Relaxed structures: BaSrTiSnO6

In BaSrTiSnO6, every Sr atom was replaced by Ca or Pb. Each began in the structure of BaSrTiSnO6, and the atoms and the lattice relaxed within its symmetry.

BaCaTiSnO6 (I-4), relaxed in PBEsol (VASP):
{"group": "I-4", "cell": {"a": 5.588, "c": 8.061}, "sites": [["Ba", "2c", 0, 0.5, 0.25], ["Ca", "2d", 0, 0.5, 0.75], ["O", "4e", 0, 0, 0.2565], ["O", "8g", 0.1961, 0.7092, 0.5188], ["Sn", "2a", 0, 0, 0], ["Ti", "2b", 0, 0, 0.5]]}

BaCaTiSnO6 (I-4), held on the lattice of BaSrTiSnO6, relaxed in PBEsol (VASP):
{"group": "I-4", "cell": {"a": 5.665, "c": 8.055}, "sites": [["Ba", "2c", 0, 0.5, 0.25], ["Ca", "2d", 0, 0.5, 0.75], ["O", "4e", 0, 0, 0.2568], ["O", "8g", 0.1991, 0.7119, 0.5178], ["Sn", "2a", 0, 0, 0], ["Ti", "2b", 0, 0, 0.5]]}
